Relaxed structures: CoCu5Pd3

Hydrostatic pressure was applied to CoCu5Pd3. The atoms and the lattice relaxed at each pressure.

CoCu5Pd3 (Imm2), at 5 GPa, spin-polarized, relaxed in PBEsol (VASP):
{"group": "Imm2", "cell": {"a": 3.497, "b": 7.964, "c": 7.843}, "sites": [["Co", "2a", 0, 0, 0.9977], ["Cu", "2a", 0, 0, 0.338], ["Cu", "4d", 0, 0.3332, 0.9948], ["Cu", "4d", 0, 0.3335, 0.3381], ["Pd", "2a", 0, 0, 0.6701], ["Pd", "4d", 0, 0.3346, 0.6642]]}

CoCu5Pd3 (Imm2), at 10 GPa, spin-polarized, relaxed in PBEsol (VASP):
{"group": "Imm2", "cell": {"a": 3.463, "b": 7.907, "c": 7.796}, "sites": [["Co", "2a", 0, 0, 0.9972], ["Cu", "2a", 0, 0, 0.3381], ["Cu", "4d", 0, 0.3332, 0.9946], ["Cu", "4d", 0, 0.3335, 0.3384], ["Pd", "2a", 0, 0, 0.6699], ["Pd", "4d", 0, 0.3345, 0.6644]]}

CoCu5Pd3 (Imm2), at 20 GPa, spin-polarized, relaxed in PBEsol (VASP):
{"group": "Imm2", "cell": {"a": 3.406, "b": 7.809, "c": 7.715}, "sites": [["Co", "2a", 0, 0, 0.9966], ["Cu", "2a", 0, 0, 0.3385], ["Cu", "4d", 0, 0.3332, 0.9943], ["Cu", "4d", 0, 0.3334, 0.3387], ["Pd", "2a", 0, 0, 0.6696], ["Pd", "4d", 0, 0.3344, 0.6646]]}
